TaMnNi2 (P4/mmm)

This crystal was built from TaCoNi2 (P4/mmm) by replacing Co by Fe, then replacing Fe by Mn.

VASP relaxed the cell in PBEsol, with PBE PAW potentials (Mn_pv, Ni, Ta_pv), a 500 eV cutoff, Gaussian smearing of 0.1 eV. That geometry also served for the hybrid HSE06 (our DFT code) and MS1 (VASP). A copy was also relaxed with the machine-learned potential PET-OMat-S.

Computing times, on virtual CPUs of a shared AMD EPYC server
Method | k-points | One run
PBEsol (VASP) | 10×10×9 | not given
MS1 (VASP) | 10×10×9 | not given
r2SCAN (our DFT code) | 10×10×9 | 39 s on 1 CPU
HSE06 (our DFT code) | 8×8×7 | 2.3 min on 4 CPUs
RPA@PBEsol (VASP) | n/a | not given
PET-OMat-S | n/a | under 1 s on 1 CPU
PBEsol+DMFT (w2dynamics) | 18×18×18 | not given
One run is the wall time to compute the 4-atom cell from scratch, at fixed geometry with those k-points, plus any analysis of its bands, orbitals and charges, which differs between methods. The RPA's time for a cell covers about twenty starts of its program, on the primitive cell and several k-meshes, which count as one run. DMFT's k-points and times are for primitive cells, which can have fewer atoms, and one run covers its bands and all the iterations of its loop.

The formation energy's elemental references include antiferromagnetic fcc Mn. HSE06 tends to make a metal's bands too wide and its moments too large, so a GGA is often nearer to measurement. MS1 is a meta-GGA “made simple”, with one fitted parameter. The density of states is a broadened average over interpolated bands, and can be 20% or more from the value at the Fermi level itself. Bulk TaMnNi2 was computed with parallel spins. At its relaxed geometry under PBEsol, the lower of two antiparallel starts ends about 110 meV per magnetic atom higher, and no other order was tried.

{"space_group": "P4/mmm (No. 123)", "abc_angstrom": [3.6, 3.6, 3.745], "angles": [90, 90, 90], "sites": [["Mn", "1c", 0.5, 0.5, 0], ["Ni", "2e", 0, 0.5, 0.5], ["Ta", "1a", 0, 0, 0]]}

At 0 K, PBEsol in our DFT code finds no imaginary vibration at the zone centre. The RPA's numerical error is about 5 meV per atom in a crystal with a clear gap and 15 in one without (40 in a magnetic metal), or at times three times that, so it doesn't resolve smaller differences. Its formation energies count from magnetic elements whose own energies can be 0.1 to 0.2 eV per atom off. In RPA@PBEsol (VASP), at the PBEsol geometry and so with some strain energy, this crystal's formation energy from the elements is −0.190 eV/atom.

Property | Method and value
Formation energy (eV/atom) | PBEsol gives −0.240, PET-OMat-S gives −0.234
Spin moment per atom (μB) | PBEsol gives 0.44, HSE06 gives 0.47, MS1 gives 0.47
Volume per atom (Å³) | PBEsol gives 12.13, PET-OMat-S gives 12.59
Bulk modulus (GPa) | PET-OMat-S gives 161
Density of states at E_F (states/eV per atom) | PBEsol gives 0.56, HSE06 gives 0.21, MS1 gives 0.34
Shear modulus (GPa) | PET-OMat-S gives 92

It has no band gap in PBEsol, and the states at the Fermi level are mainly Ni d and Mn d. It has none in HSE06 either. Dynamical mean-field theory (PBEsol+DMFT in w2dynamics; U = 6 eV and J = 0.76 eV on Mn d; U = 8.5 eV and J = 0.93 eV on Ni d) describes the paramagnet at 600 K. Such results depend on U and J. The paramagnet is a metal whose quasiparticles are damped, so its mass enhancement is rough. It has a mass enhancement of 2.5 and unscreened d moments of up to 1.3 μB.